RuCuAl4 (R-3m)

The starting structure is that of Al2Cu (I4/mmm), with 1/2 of the Cu replaced by Ru in one ordered arrangement.

Structure relaxed by LDA in the program VASP. Relaxed separately: the machine-learned potential PET-OMat-S.

Computing times, on virtual CPUs of a shared server
Method | k-points | One run
LDA (VASP) | 11×11×11 | 6.1 min on 1 CPU
PET-OMat-S | n/a | under 1 s on 1 CPU
One run is the wall time to compute the 6-atom cell from scratch, at fixed geometry with those k-points, plus any analysis of its bands, orbitals and charges, which differs between methods.

The density of states is a broadened average over interpolated bands, and can be 20% or more from the value at the Fermi level itself.

Method | Formation energy (eV/atom) | Volume per atom (Å³) | Bulk modulus (GPa) | Density of states at E_F (states/eV per atom)
LDA | −0.270 | 15.85 | n/a | 0.37
PET-OMat-S | −0.262 | 16.62 | 105 | n/a

It has no band gap in LDA.

At 0 K, PET-OMat-S finds no imaginary vibration in a supercell of 24 atoms.

The crystal is trigonal, R-3m (No. 166, hexagonal axes), with a = 4.046 Å, c = 20.125 Å. Its sites are Al 6c (0, 0, 0.1251), 6c (0, 0, 0.3746); Cu 3b (0, 0, 1/2); Ru 3a (0, 0, 0).